Zn3C (R-3m)

This crystal was built from Al3C (R-3m) by replacing Al by Zn.

We optimised the atoms and lattice with plane-wave PBEsol, keeping the symmetry. For comparison we relaxed it with the machine-learned potential PET-OMat-S.

Computing times, on virtual CPUs of a shared AMD EPYC server
Method | k-points | One run
PBEsol | 15×15×15 | 29 s on 1 CPU
r2SCAN | 15×15×15 | 55 s on 1 CPU
HSE06 | 12×12×12 | 33 s on 8 CPUs
PET-OMat-S | n/a | under 1 s on 1 CPU
One run is the wall time to compute the 4-atom cell from scratch, at fixed geometry with those k-points, plus any analysis of its bands, orbitals and charges, which differs between methods.

A machine-learned potential finds that this structure, once disturbed, distorts and gains at least 160 meV per atom. PBEsol: This metal's shear constants change too much with the k-mesh or smearing to give. The formation energy's elemental references include diamond-cubic C. The plasma energy is the unscreened one, from the bands' slopes on the Fermi surface, which was sampled on a fine grid of its own, and not on the k-mesh. It is not the plasmon's energy, which is shifted by transitions between bands. Among metals that have been measured, Drude fits to optical data mostly come within 10% of such values for simple and noble metals. They are up to about 40% lower for transition metals and their compounds, and lower still for strongly correlated ones. The mean over directions is a root mean square. The product ρλ of resistivity and mean free path follows from the Fermi surface alone, which was sampled on a fine grid of its own, and not on the k-mesh. It assumes one mean free path λ for all electrons, and gives neither ρ nor λ by itself. The smaller it is, the less resistivity a thin film's or wire's surfaces add. As a guide to real films it is rough: among metals that have been measured, fits to resistivity against thickness match it for some, and are larger for most, at times tenfold. The mean over directions is a harmonic one.

Formation energy (eV/atom): PBEsol gives 0.762, PET-OMat-S gives 0.748
Volume per atom (Å³): PBEsol gives 13.31, PET-OMat-S gives 14.60
Drude plasma energy (mean over directions), in eV: PBEsol gives 7.25
Resistivity times mean free path, ρλ (mean over directions), in 10⁻¹⁶ Ω m²: PBEsol gives 8.99

It has no band gap in PBEsol, and the states at the Fermi level are mainly C p and Zn p. It has none in HSE06 either.

At 0 K, PBEsol finds no imaginary vibration at the zone centre, though PET-OMat-S finds almost no stiffness against one strain. In PBEsol it is unstable against its elements.

The crystal is trigonal (R-3m). Its primitive cell in fractional coordinates:
a, b, c = 3.198, 3.198, 6.288 Å; α, β, γ = 104.73°, 104.73°, 60°
C 0.5 0.5 0.5
Zn 0 0 0
Zn 0.2225 0.2225 0.6674
Zn 0.7775 0.7775 0.3326